Relaxed structures: Ag3Sn

The outermost plane of Ag on both faces of a (100) film of Ag3Sn was replaced by Ni, Cu or Pd. The film has 12 atoms in its cell. They relaxed, at the in-plane lattice that an earlier step gave it.

A (100) film of Ag3Sn, about 7 Å thick, relaxed in PBE:
12
Lattice="6.0578 0 0 0 5.2587 0 0 0 17.8753" pbc="T T F"
Sn 0 1.77 6.388
Ag 3.029 1.713 6.527
Ag 1.5 4.392 6.517
Ag 4.558 4.392 6.517
Ag 1.458 0.87 8.938
Ag 4.6 0.87 8.938
Ag 0 3.458 8.938
Sn 3.029 3.542 8.938
Ag 3.029 1.713 11.348
Ag 1.5 4.392 11.358
Ag 4.558 4.392 11.358
Sn 0 1.77 11.487

A (100) film of Ag3Sn, about 7 Å thick, with Cu for the outermost Ag, relaxed in PBE:
12
Lattice="6.0578 0 0 0 5.2587 0 0 0 18.1003" pbc="T T F"
Sn 0 1.772 6.58
Cu 3.029 1.477 6.91
Cu 1.695 4.493 6.958
Cu 4.363 4.493 6.958
Ag 1.43 0.914 9.05
Ag 4.628 0.914 9.05
Sn 3.029 3.384 9.05
Ag 0 3.594 9.05
Cu 1.695 4.493 11.142
Cu 4.363 4.493 11.142
Cu 3.029 1.477 11.19
Sn 0 1.772 11.52

A (100) film of Ag3Sn, about 7 Å thick, with Pd for the outermost Ag, relaxed in PBE:
12
Lattice="6.0578 0 0 0 5.2587 0 0 0 18.1003" pbc="T T F"
Sn 0 1.682 6.589
Pd 3.029 1.809 6.909
Pd 1.542 4.372 6.88
Pd 4.516 4.372 6.88
Ag 1.444 0.899 9.05
Ag 4.614 0.899 9.05
Ag 0 3.459 9.05
Sn 3.029 3.55 9.05
Pd 3.029 1.809 11.191
Pd 1.542 4.372 11.22
Pd 4.516 4.372 11.22
Sn 0 1.682 11.511
